Computed properties of HfW2VC4 (I4/mmm)

HfW2VC4 was derived from HfNb2VC4 (I4/mmm; itself made from HfC by substitution) by replacing Nb by W.

The geometry is from r2SCAN (our DFT code, 500 eV cutoff) under symmetry constraints. Single-point runs followed with the hybrid HSE06 (our DFT code). Values from PBEsol (our DFT code) and the machine-learned potential PET-MAD-S 1.6 follow a separate relaxation.

Computing times, on virtual CPUs of a shared AMD EPYC server
Method | k-points | One run
r2SCAN (our DFT code) | 12×12×12 | 80 s on 1 CPU
r2SCAN (VASP) | 12×12×12 | not given
PBEsol (our DFT code) | 12×12×12 | 40 s on 1 CPU
TM (VASP) | 12×12×12 | not given
r2SCAN+D3(BJ)-ATM+SOC (our DFT code) | 12×12×12 | 2.4 min on 2 CPUs
HSE06 (our DFT code) | 10×10×10 | 93 s on 12 CPUs
PET-MAD-S 1.6 | n/a | under 1 s on 1 CPU
One run is the wall time to compute the 8-atom cell from scratch, at fixed geometry with those k-points, plus any analysis of its bands, orbitals and charges, which differs between methods.

A machine-learned potential finds that this structure, once disturbed, distorts and gains at least 7 meV per atom. The formation energy's elemental references include diamond-cubic C. HSE06 tends to make a metal's bands too wide and its moments too large, so a GGA is often nearer to measurement. The density of states is a broadened average over interpolated bands, and can be 20% or more from the value at the Fermi level itself.

data_HfW2VC4
_symmetry_space_group_name_H-M 'I4/mmm'
_symmetry_Int_Tables_number 139
_cell_length_a 4.393
_cell_length_b 4.393
_cell_length_c 8.699
_cell_angle_alpha 90
_cell_angle_beta 90
_cell_angle_gamma 90
loop_
_atom_site_label
_atom_site_fract_x
_atom_site_fract_y
_atom_site_fract_z
C1 0 0 0.2564
C2 0 0.5 0
V1 0 0 0.5
W1 0 0.5 0.25
Hf1 0 0 0

Property | Method and value
Formation energy (eV/atom) | r2SCAN gives −0.311, PBEsol gives −0.292, PET-MAD-S 1.6 gives −0.318
Volume per atom (Å³) | r2SCAN gives 10.49, PBEsol gives 10.32, PET-MAD-S 1.6 gives 10.41
Bulk modulus (GPa) | PBEsol gives 336
Density of states at E_F (states/eV per atom) | r2SCAN gives 0.48, HSE06 gives 0.40, PBEsol gives 0.48
Shear modulus (GPa) | PBEsol gives 203
Debye temperature from elasticity (K) | PBEsol gives 600

It has no band gap in r2SCAN, and the states at the Fermi level are mainly W d and V d. It has none in HSE06 either.

At 0 K, PBEsol finds no imaginary vibration at the zone centre, though PET-MAD-S 1.6 finds it unstable, with imaginary vibration at the zone centre (down to 102i cm⁻¹).